Relaxed structures: Cr7Fe

In Cr7Fe, one Fe atom in 4 was replaced by Mn or Cu. All runs used one cell of 32 atoms, in which the atoms and the lattice relaxed.

Cr7Fe (R-3m), spin-polarized, relaxed in PBEsol:
{"group": "R-3m", "cell": {"a": 7.937, "c": 9.737}, "sites": [["Cr", "6c", 0, 0, 0.1268], ["Cr", "18h", 0.0006, 0.5003, 0.8735], ["Cr", "18h", 0.0027, 0.5013, 0.6254], ["Fe", "6c", 0, 0, 0.373]]}

Mn substituting for Fe in Cr7Fe (R-3m), 1 in 4, spin-polarized, relaxed in PBEsol:
{"group": "R3m", "cell": {"a": 7.94, "c": 19.488}, "sites": [["Cr", "3a", 0, 0, 0.0633], ["Cr", "3a", 0, 0, 0.4369], ["Cr", "3a", 0, 0, 0.5629], ["Cr", "3a", 0, 0, 0.9367], ["Cr", "9b", 0.0009, 0.5004, 0.1872], ["Cr", "9b", 0.0014, 0.5007, 0.4371], ["Cr", "9b", 0.0016, 0.5008, 0.0628], ["Cr", "9b", 0.0032, 0.5016, 0.6875], ["Cr", "9b", 0.167, 0.334, 0.8967], ["Cr", "9b", 0.1674, 0.3348, 0.27], ["Cr", "9b", 0.1677, 0.3354, 0.6459], ["Cr", "9b", 0.1679, 0.3359, 0.1459], ["Fe", "3a", 0, 0, 0.1865], ["Fe", "3a", 0, 0, 0.3134], ["Fe", "3a", 0, 0, 0.6869], ["Mn", "3a", 0, 0, 0.814]]}

Cu substituting for Fe in Cr7Fe (R-3m), 1 in 4, spin-polarized, relaxed in PBEsol:
{"group": "R3m", "cell": {"a": 7.95, "c": 19.469}, "sites": [["Cr", "3a", 0, 0, 0.0628], ["Cr", "3a", 0, 0, 0.4363], ["Cr", "3a", 0, 0, 0.5634], ["Cr", "3a", 0, 0, 0.9383], ["Cr", "9b", 0.0012, 0.5006, 0.9371], ["Cr", "9b", 0.0037, 0.5018, 0.5631], ["Cr", "9b", 0.007, 0.5035, 0.1879], ["Cr", "9b", 0.1667, 0.3334, 0.0205], ["Cr", "9b", 0.1675, 0.335, 0.3969], ["Cr", "9b", 0.1678, 0.3356, 0.6464], ["Cr", "9b", 0.1678, 0.3357, 0.1461], ["Cr", "9b", 0.1702, 0.3403, 0.7695], ["Cu", "3a", 0, 0, 0.8113], ["Fe", "3a", 0, 0, 0.1879], ["Fe", "3a", 0, 0, 0.3138], ["Fe", "3a", 0, 0, 0.6835]]}
